Relaxed structures: WOBr4

In WOBr4, a fraction x of the Br atoms was replaced by I. Every composition used one cell of 12 atoms with 8 of these sites, and the atoms and the lattice relaxed.

WOBr4 (P1), relaxed in r2SCAN+rVV10 (our DFT code):
12
Lattice="-4.5146 4.515 1.9262 4.5144 4.5148 1.9262 0 -0.0019 -7.7002" pbc="T T T"
W 0 -0.002 -7.322
O 0 -0.001 -5.568
Br -2.156 3.867 -5.637
Br 0.646 2.357 -3.713
Br -0.646 6.67 -3.71
W 0 -0.001 -3.472
Br -2.156 3.868 -1.786
Br 2.156 5.16 -1.787
O 0 0 -1.718
Br 0.646 2.358 0.137
Br -0.646 6.671 0.14
Br 2.156 5.161 2.063

WOBr4 (P1), relaxed in rVV10 (our DFT code):
12
Lattice="-4.517 4.5176 1.9344 4.5171 4.5177 1.9344 -0.0001 -0.0024 -7.7319" pbc="T T T"
W 0 -0.002 -7.384
Br -2.117 3.851 -5.652
O 0 -0.002 -5.589
Br 0.664 2.399 -3.721
Br -0.664 6.633 -3.717
W 0 -0.001 -3.519
Br -2.117 3.852 -1.786
Br 2.117 5.181 -1.786
O 0 -0.001 -1.723
Br 0.664 2.4 0.145
Br -0.664 6.634 0.149
Br 2.117 5.182 2.08

WOBr4 (P1), relaxed in vdW-DF2 (SIESTA):
12
Lattice="-4.7245 4.7239 1.9535 4.7223 4.7215 1.9537 -0.0002 -0.0009 -7.8122" pbc="T T T"
W 0 -0.001 -7.48
O 0 -0.001 -5.652
Br -2.283 4.066 -5.706
Br 0.658 2.442 -3.754
Br -0.66 7.002 -3.752
W 0 0 -3.573
Br -2.283 4.066 -1.8
Br 2.28 5.378 -1.8
O 0 0 -1.746
Br 0.658 2.442 0.152
Br -0.66 7.003 0.154
Br 2.28 5.379 2.106

W2O2I3Br5 (P1), relaxed in rVV10 (our DFT code):
12
Lattice="-4.7662 4.6325 1.8917 4.8189 4.6903 1.8797 0.0104 0.0345 -7.6238" pbc="T T T"
Br -2.325 3.988 -5.54
I -0.705 6.733 -3.691
W 0.073 9.343 -3.687
Br 0.712 2.433 -3.622
O -4.735 4.635 -3.643
W -4.725 4.638 -1.754
Br -2.304 3.976 -1.716
I 2.249 5.437 -1.746
I 0.718 2.627 0.22
O -4.74 4.635 0.169
Br -0.599 6.908 0.156
Br 2.41 5.373 2.076

W2O2I5Br3 (P1), relaxed in rVV10 (our DFT code):
12
Lattice="-4.8018 4.8943 1.8957 4.7679 4.8635 1.8907 0.0049 0.027 -7.6385" pbc="T T T"
W 4.75 4.897 -5.567
I -2.185 4.181 -5.546
O 4.746 4.899 -3.652
Br -0.704 7.359 -3.663
I 0.752 2.638 -3.614
I -2.196 4.159 -1.734
W 4.738 4.889 -1.748
Br 2.309 5.574 -1.74
I -0.775 7.153 0.139
Br 0.678 2.425 0.19
O 4.739 4.877 0.167
I 2.114 5.602 2.075

W2O2I5Br3 (P1), relaxed in vdW-DF2 (SIESTA):
12
Lattice="-5.0369 5.1426 1.9071 5.0023 5.1073 1.9125 -0.0029 0.043 -7.7436" pbc="T T T"
I -2.372 4.444 -5.643
W 4.975 5.156 -5.645
I 0.743 2.702 -3.664
O 4.973 5.15 -3.704
Br -0.711 7.834 -3.742
I -2.38 4.419 -1.778
W 4.961 5.14 -1.773
Br 2.503 5.823 -1.765
I -0.781 7.599 0.122
Br 0.676 2.457 0.2
O 4.973 5.125 0.164
I 2.293 5.846 2.104

WOI4 (P-1), relaxed in r2SCAN+rVV10 (our DFT code):
{"group": "P-1", "cell": {"a": 3.792, "b": 7.239, "c": 7.241, "alpha": 86.13, "beta": 74.94, "gamma": 74.96}, "sites": [["I", "2i", 0.0728, 0.1892, 0.6642], ["I", "2i", 0.2603, 0.6642, 0.8108], ["O", "1d", 0.5, 0, 0], ["W", "1a", 0, 0, 0]]}

WOI4 (P-1), relaxed in rVV10 (our DFT code):
{"group": "P-1", "cell": {"a": 3.834, "b": 7.26, "c": 7.263, "alpha": 86.08, "beta": 74.8, "gamma": 74.82}, "sites": [["I", "2i", 0.0744, 0.6914, 0.1591], ["I", "2i", 0.2644, 0.1589, 0.3085], ["O", "1h", 0.5, 0.5, 0.5], ["W", "1g", 0, 0.5, 0.5]]}

WOI4 (P-1), relaxed in vdW-DF2 (SIESTA):
{"group": "P-1", "cell": {"a": 3.888, "b": 7.628, "c": 7.629, "alpha": 86.27, "beta": 75.25, "gamma": 75.25}, "sites": [["I", "2i", 0.2423, 0.1876, 0.3286], ["I", "2i", 0.4296, 0.3287, 0.8123], ["O", "1a", 0, 0, 0], ["W", "1d", 0.5, 0, 0]]}
